Computed properties of WCrO6 (P4/mmm)

WCrO6 was derived from WMoO6 (P4/mmm; itself made from WO3 by substitution) by replacing Mo by Cr.

Our DFT code relaxed the cell in PBE, with our DFT code's soft PAW datasets, plane waves to 420 eV, Gaussian smearing of 0.1 eV. That geometry also served for SCAN (VASP). A copy was also relaxed with the machine-learned potential PET-OMat-S.

Computing times, on virtual CPUs of a shared Intel Xeon (Granite Rapids) server
Method | k-points | One run
PBE (our DFT code) | 11×11×5 | 1.7 min on 1 CPU
SCAN (VASP) | 11×11×5 | not given
PET-OMat-S | n/a | under 1 s on 1 CPU
One run is the wall time to compute the 8-atom cell from scratch, at fixed geometry with those k-points, plus any analysis of its bands, orbitals and charges, which differs between methods.

A machine-learned potential finds that this structure, once disturbed, distorts and gains at least 135 meV per atom. The density of states is a broadened average over interpolated bands, and can be 20% or more from the value at the Fermi level itself. PBE often misses the gap of magnetic compounds like this one. The spins were started parallel, and another order may lie lower.

Formation energy (eV/atom): PBE gives −1.636
Spin moment per atom (μB): PBE gives 0.02, SCAN gives 0.00
Volume per atom (Å³): PBE gives 13.05, PET-OMat-S gives 13.79
Bulk modulus (GPa): PBE gives 209, PET-OMat-S gives 141
Density of states at E_F (states/eV per atom): PBE gives 0.43, SCAN gives 0.36
Shear modulus (GPa): PBE gives 112, PET-OMat-S gives 99
Highest phonon at Γ (cm⁻¹): PBE gives 836, PET-OMat-S gives 692

It has no band gap in PBE, and the states at the Fermi level are mainly O p. The hybrid HSE06 in our DFT code has no result, as its electronic state failed the program's own checks.

At 0 K, PBE finds it unstable, with imaginary vibration at the zone centre (down to 563i cm⁻¹).

data_WCrO6
_symmetry_space_group_name_H-M 'P4/mmm'
_symmetry_Int_Tables_number 123
_cell_length_a 3.75
_cell_length_b 3.75
_cell_length_c 7.423
_cell_angle_alpha 90
_cell_angle_beta 90
_cell_angle_gamma 90
loop_
_atom_site_label
_atom_site_fract_x
_atom_site_fract_y
_atom_site_fract_z
O1 0 0.5 0
O2 0 0 0.2429
O3 0 0.5 0.5
Cr1 0 0 0
W1 0 0 0.5